Monoclinic Ca5Cd2 from first principles

This crystal was derived from Ca5Au2 (C2/c) by replacing Au by Cd.

Method
We optimised the atoms and lattice with plane-wave PBEsol in GPAW, keeping the symmetry. For comparison we relaxed it with the machine-learned potential MACE-MPA-0.

Computing times, on virtual CPUs of a shared Intel Xeon server
Method | k-points | One run
PBEsol (GPAW) | 5×5×4 | 5.5 min on 8 CPUs
MACE-MPA-0 | n/a | under 1 s on 1 CPU
One run is the wall time to compute the 14-atom cell from scratch, at fixed geometry with those k-points, plus any analysis of its bands, orbitals and charges, which differs between methods.

The cell's proportions changed by 26% as it relaxed. The density of states is a broadened average over interpolated bands, and can be 20% or more from the value at the Fermi level itself.

Structure
{"space_group": "C2/c (No. 15)", "abc_angstrom": [16.436, 6.356, 9.062], "angles": [90, 98.4, 90], "sites": [["Ca", "4e", 0, 0.1543, 0.75], ["Ca", "8f", 0.0948, 0.3436, 0.4253], ["Ca", "8f", 0.2782, 0.3887, 0.1763], ["Cd", "8f", 0.1012, 0.1765, 0.0781]]}

Stability
At 0 K, MACE-MPA-0 finds no imaginary vibration in a supercell of 28 atoms.

Properties
Property | Method and value
Formation energy (eV/atom) | PBEsol gives −0.186, MACE-MPA-0 gives −0.202
Volume per atom (Å³) | PBEsol gives 33.45, MACE-MPA-0 gives 35.25
Bulk modulus (GPa) | MACE-MPA-0 gives 20
Density of states within 0.4 eV of E_F (states/eV per atom) | PBEsol gives 0.96

It has no band gap in PBEsol, and the states at the Fermi level are mainly Ca d and Cd p. r2SCAN in the program VASP has no result, as it relaxes the crystal to another structure.